Relaxed structures: In4PN2Sb

In In4PN2Sb, every In atom was replaced by Al or Ga. Each began in the structure of In4PN2Sb, and the atoms and the lattice relaxed within its symmetry.

In4PN2Sb (P-4m2), relaxed in PBEsol+D3(BJ) (VASP):
{"group": "P-4m2", "cell": {"a": 3.836, "c": 11.544}, "sites": [["In", "2g", 0, 0.5, 0.1354], ["In", "2g", 0, 0.5, 0.6745], ["N", "2f", 0.5, 0.5, 0.2331], ["P", "1a", 0, 0, 0], ["Sb", "1d", 0, 0, 0.5]]}

In4PN2Sb (P-4m2), relaxed in r2SCAN+SOC (our DFT code):
{"group": "P-4m2", "cell": {"a": 3.904, "c": 11.569}, "sites": [["In", "2g", 0, 0.5, 0.1358], ["In", "2g", 0, 0.5, 0.6736], ["N", "2f", 0.5, 0.5, 0.2334], ["P", "1a", 0, 0, 0], ["Sb", "1d", 0, 0, 0.5]]}

In4PN2Sb (P-4m2), relaxed in r2SCAN-L (VASP):
{"group": "P-4m2", "cell": {"a": 3.914, "c": 11.639}, "sites": [["In", "2g", 0, 0.5, 0.1353], ["In", "2g", 0, 0.5, 0.6737], ["N", "2f", 0.5, 0.5, 0.233], ["P", "1a", 0, 0, 0], ["Sb", "1d", 0, 0, 0.5]]}

In4PN2Sb (P-4m2), relaxed in HSE06 (our DFT code):
{"group": "P-4m2", "cell": {"a": 3.886, "c": 11.597}, "sites": [["In", "2g", 0, 0.5, 0.1359], ["In", "2g", 0, 0.5, 0.6739], ["N", "2f", 0.5, 0.5, 0.2335], ["P", "1a", 0, 0, 0], ["Sb", "1d", 0, 0, 0.5]]}

In4PN2Sb (P-4m2), relaxed in HSE12 (our DFT code):
{"group": "P-4m2", "cell": {"a": 3.889, "c": 11.483}, "sites": [["In", "2g", 0, 0.5, 0.1364], ["In", "2g", 0, 0.5, 0.6724], ["N", "2f", 0.5, 0.5, 0.2339], ["P", "1a", 0, 0, 0], ["Sb", "1d", 0, 0, 0.5]]}

In4PN2Sb (P-4m2), relaxed in LDA (CP2K):
{"group": "P-4m2", "cell": {"a": 3.853, "c": 11.535}, "sites": [["In", "2g", 0, 0.5, 0.1353], ["In", "2g", 0, 0.5, 0.6735], ["N", "2f", 0.5, 0.5, 0.2334], ["P", "1a", 0, 0, 0], ["Sb", "1d", 0, 0, 0.5]]}

Al4PN2Sb (P-4m2), unstable to distortion according to a learned potential, relaxed in PBEsol (our DFT code):
{"group": "P-4m2", "cell": {"a": 3.472, "c": 10.678}, "sites": [["Al", "2g", 0, 0.5, 0.1408], ["Al", "2g", 0, 0.5, 0.6933], ["N", "2f", 0.5, 0.5, 0.2304], ["P", "1a", 0, 0, 0], ["Sb", "1d", 0, 0, 0.5]]}

Al4PN2Sb (P-4m2), unstable to distortion according to a learned potential, relaxed in PBEsol+D3(BJ) (VASP):
{"group": "P-4m2", "cell": {"a": 3.447, "c": 10.578}, "sites": [["Al", "2g", 0, 0.5, 0.1413], ["Al", "2g", 0, 0.5, 0.6935], ["N", "2f", 0.5, 0.5, 0.2305], ["P", "1a", 0, 0, 0], ["Sb", "1d", 0, 0, 0.5]]}

Al4PN2Sb (P-4m2), unstable to distortion according to a learned potential, relaxed in r2SCAN+SOC (our DFT code):
{"group": "P-4m2", "cell": {"a": 3.478, "c": 10.651}, "sites": [["Al", "2g", 0, 0.5, 0.1408], ["Al", "2g", 0, 0.5, 0.6928], ["N", "2f", 0.5, 0.5, 0.2306], ["P", "1a", 0, 0, 0], ["Sb", "1d", 0, 0, 0.5]]}

Al4PN2Sb (P-4m2), unstable to distortion according to a learned potential, relaxed in r2SCAN-L (VASP):
{"group": "P-4m2", "cell": {"a": 3.474, "c": 10.628}, "sites": [["Al", "2g", 0, 0.5, 0.1404], ["Al", "2g", 0, 0.5, 0.6914], ["N", "2f", 0.5, 0.5, 0.2305], ["P", "1a", 0, 0, 0], ["Sb", "1d", 0, 0, 0.5]]}

Al4PN2Sb (P-4m2), unstable to distortion according to a learned potential, relaxed in HSE06 (our DFT code):
{"group": "P-4m2", "cell": {"a": 3.475, "c": 10.629}, "sites": [["Al", "2g", 0, 0.5, 0.1409], ["Al", "2g", 0, 0.5, 0.6913], ["N", "2f", 0.5, 0.5, 0.231], ["P", "1a", 0, 0, 0], ["Sb", "1d", 0, 0, 0.5]]}

Al4PN2Sb (P-4m2), unstable to distortion according to a learned potential, relaxed in LDA (CP2K):
{"group": "P-4m2", "cell": {"a": 3.445, "c": 10.565}, "sites": [["Al", "2g", 0, 0.5, 0.1408], ["Al", "2g", 0, 0.5, 0.6917], ["N", "2f", 0.5, 0.5, 0.231], ["P", "1a", 0, 0, 0], ["Sb", "1d", 0, 0, 0.5]]}

Ga4PN2Sb (P-4m2), relaxed in PBEsol (our DFT code):
{"group": "P-4m2", "cell": {"a": 3.53, "c": 10.977}, "sites": [["Ga", "2g", 0, 0.5, 0.1331], ["Ga", "2g", 0, 0.5, 0.6858], ["N", "2f", 0.5, 0.5, 0.2284], ["P", "1a", 0, 0, 0], ["Sb", "1d", 0, 0, 0.5]]}

Ga4PN2Sb (P-4m2), relaxed in PBEsol+D3(BJ) (VASP):
{"group": "P-4m2", "cell": {"a": 3.505, "c": 10.834}, "sites": [["Ga", "2g", 0, 0.5, 0.1338], ["Ga", "2g", 0, 0.5, 0.6846], ["N", "2f", 0.5, 0.5, 0.2292], ["P", "1a", 0, 0, 0], ["Sb", "1d", 0, 0, 0.5]]}

Ga4PN2Sb (P-4m2), relaxed in r2SCAN+SOC (our DFT code):
{"group": "P-4m2", "cell": {"a": 3.575, "c": 10.716}, "sites": [["Ga", "2g", 0, 0.5, 0.1346], ["Ga", "2g", 0, 0.5, 0.6802], ["N", "2f", 0.5, 0.5, 0.2309], ["P", "1a", 0, 0, 0], ["Sb", "1d", 0, 0, 0.5]]}

Ga4PN2Sb (P-4m2), relaxed in r2SCAN-L (VASP):
{"group": "P-4m2", "cell": {"a": 3.589, "c": 10.751}, "sites": [["Ga", "2g", 0, 0.5, 0.1343], ["Ga", "2g", 0, 0.5, 0.6793], ["N", "2f", 0.5, 0.5, 0.2308], ["P", "1a", 0, 0, 0], ["Sb", "1d", 0, 0, 0.5]]}

Ga4PN2Sb (P-4m2), relaxed in HSE06 (our DFT code):
{"group": "P-4m2", "cell": {"a": 3.591, "c": 10.595}, "sites": [["Ga", "2g", 0, 0.5, 0.1365], ["Ga", "2g", 0, 0.5, 0.6777], ["N", "2f", 0.5, 0.5, 0.2325], ["P", "1a", 0, 0, 0], ["Sb", "1d", 0, 0, 0.5]]}

Ga4PN2Sb (P-4m2), relaxed in HSE12 (our DFT code):
{"group": "P-4m2", "cell": {"a": 3.588, "c": 10.532}, "sites": [["Ga", "2g", 0, 0.5, 0.1369], ["Ga", "2g", 0, 0.5, 0.6768], ["N", "2f", 0.5, 0.5, 0.2328], ["P", "1a", 0, 0, 0], ["Sb", "1d", 0, 0, 0.5]]}

Ga4PN2Sb (P-4m2), relaxed in LDA (CP2K):
{"group": "P-4m2", "cell": {"a": 3.528, "c": 10.782}, "sites": [["Ga", "2g", 0, 0.5, 0.1336], ["Ga", "2g", 0, 0.5, 0.6823], ["N", "2f", 0.5, 0.5, 0.2298], ["P", "1a", 0, 0, 0], ["Sb", "1d", 0, 0, 0.5]]}
